Relaxed structures: BaZnIn6

One point defect at a time was put into BaZnIn6: In vacancy (next to 5 In); Ba vacancy; Ba interstitial. The perfect cell has 32 atoms. Its lattice was held, and the atoms relaxed.

BaZnIn6 (P4/mmm), relaxed in r2SCAN+rVV10:
{"group": "P4/mmm", "cell": {"a": 4.988, "c": 8.721}, "sites": [["Ba", "1a", 0, 0, 0], ["In", "2h", 0.5, 0.5, 0.1595], ["In", "4i", 0, 0.5, 0.3326], ["Zn", "1b", 0, 0, 0.5]]}

A neutral In vacancy (next to 5 In) in BaZnIn6 (P4/mmm), 32-atom cell, relaxed in r2SCAN:
{"group": "I4mm", "cell": {"a": 10.056, "c": 17.529}, "sites": [["Ba", "8c", 0.2459, 0.2459, 0.7501], ["In", "2a", 0, 0, 0.2041], ["In", "2a", 0, 0, 0.6678], ["In", "2a", 0, 0, 0.83], ["In", "4b", 0, 0.5, 0.17], ["In", "4b", 0, 0.5, 0.3323], ["In", "8d", 0, 0.2233, 0.4062], ["In", "8d", 0, 0.2366, 0.0885], ["In", "8d", 0, 0.2515, 0.9191], ["In", "8d", 0, 0.2532, 0.5787], ["Zn", "8c", 0.2488, 0.2488, 0.4985]]}

A neutral In vacancy (next to 5 In) in BaZnIn6 (P4/mmm), 32-atom cell, relaxed in PBEsol:
{"group": "I4mm", "cell": {"a": 9.936, "c": 17.409}, "sites": [["Ba", "8c", 0.2432, 0.2432, 0.7491], ["In", "2a", 0, 0, 0.2224], ["In", "2a", 0, 0, 0.6671], ["In", "2a", 0, 0, 0.8296], ["In", "4b", 0, 0.5, 0.1688], ["In", "4b", 0, 0.5, 0.3303], ["In", "8d", 0, 0.2234, 0.4031], ["In", "8d", 0, 0.2307, 0.0914], ["In", "8d", 0, 0.2525, 0.9195], ["In", "8d", 0, 0.2534, 0.5771], ["Zn", "8c", 0.2494, 0.2494, 0.4981]]}

A neutral In vacancy (next to 5 In) in BaZnIn6 (P4/mmm), 32-atom cell, relaxed in r2SCAN+rVV10:
{"group": "I4mm", "cell": {"a": 9.976, "c": 17.441}, "sites": [["Ba", "8c", 0.2454, 0.2454, 0.7499], ["In", "2a", 0, 0, 0.2078], ["In", "2a", 0, 0, 0.6676], ["In", "2a", 0, 0, 0.8296], ["In", "4b", 0, 0.5, 0.1699], ["In", "4b", 0, 0.5, 0.3319], ["In", "8d", 0, 0.2231, 0.4055], ["In", "8d", 0, 0.2353, 0.0891], ["In", "8d", 0, 0.2515, 0.9192], ["In", "8d", 0, 0.2534, 0.5784], ["Zn", "8c", 0.249, 0.249, 0.4984]]}

A neutral Ba vacancy in BaZnIn6 (P4/mmm), 32-atom cell, relaxed in r2SCAN:
{"group": "I4/mmm", "cell": {"a": 10.056, "c": 17.529}, "sites": [["Ba", "2b", 0, 0, 0.5], ["Ba", "4c", 0, 0.5, 0], ["In", "16m", 0.2479, 0.2479, 0.0796], ["In", "16n", 0, 0.2419, 0.1664], ["In", "16n", 0, 0.2519, 0.3348], ["Zn", "4d", 0, 0.5, 0.25], ["Zn", "4e", 0, 0, 0.2561]]}

A neutral Ba vacancy in BaZnIn6 (P4/mmm), 32-atom cell, relaxed in PBEsol:
{"group": "I4/mmm", "cell": {"a": 9.936, "c": 17.409}, "sites": [["Ba", "2b", 0, 0, 0.5], ["Ba", "4c", 0, 0.5, 0], ["In", "16m", 0.2477, 0.2477, 0.0791], ["In", "16n", 0, 0.2435, 0.1667], ["In", "16n", 0, 0.2521, 0.3354], ["Zn", "4d", 0, 0.5, 0.25], ["Zn", "4e", 0, 0, 0.2559]]}

A neutral Ba vacancy in BaZnIn6 (P4/mmm), 32-atom cell, relaxed in r2SCAN+rVV10:
{"group": "I4/mmm", "cell": {"a": 9.976, "c": 17.441}, "sites": [["Ba", "2b", 0, 0, 0.5], ["Ba", "4c", 0, 0.5, 0], ["In", "16m", 0.2475, 0.2475, 0.0793], ["In", "16n", 0, 0.2418, 0.1667], ["In", "16n", 0, 0.2523, 0.3351], ["Zn", "4d", 0, 0.5, 0.25], ["Zn", "4e", 0, 0, 0.2568]]}

A neutral Ba interstitial in BaZnIn6 (P4/mmm), 32-atom cell, relaxed in r2SCAN:
{"group": "I4/mmm", "cell": {"a": 10.056, "c": 17.529}, "sites": [["Ba", "2b", 0, 0, 0.5], ["Ba", "8f", 0.25, 0.25, 0.25], ["In", "4e", 0, 0, 0.1635], ["In", "4e", 0, 0, 0.3203], ["In", "8g", 0, 0.5, 0.1734], ["In", "16n", 0, 0.2516, 0.0829], ["In", "16n", 0, 0.2685, 0.4103], ["Zn", "8h", 0.2466, 0.2466, 0.5]]}

A neutral Ba interstitial in BaZnIn6 (P4/mmm), 32-atom cell, relaxed in PBEsol:
{"group": "I4/mmm", "cell": {"a": 9.936, "c": 17.409}, "sites": [["Ba", "2b", 0, 0, 0.5], ["Ba", "8f", 0.25, 0.25, 0.25], ["In", "4e", 0, 0, 0.1644], ["In", "4e", 0, 0, 0.3204], ["In", "8g", 0, 0.5, 0.1738], ["In", "16n", 0, 0.2515, 0.0832], ["In", "16n", 0, 0.2678, 0.4099], ["Zn", "8h", 0.2461, 0.2461, 0.5]]}

A neutral Ba interstitial in BaZnIn6 (P4/mmm), 32-atom cell, relaxed in r2SCAN+rVV10:
{"group": "I4/mmm", "cell": {"a": 9.976, "c": 17.441}, "sites": [["Ba", "2b", 0, 0, 0.5], ["Ba", "8f", 0.25, 0.25, 0.25], ["In", "4e", 0, 0, 0.1639], ["In", "4e", 0, 0, 0.3204], ["In", "8g", 0, 0.5, 0.1736], ["In", "16n", 0, 0.2515, 0.083], ["In", "16n", 0, 0.2684, 0.4103], ["Zn", "8h", 0.2466, 0.2466, 0.5]]}
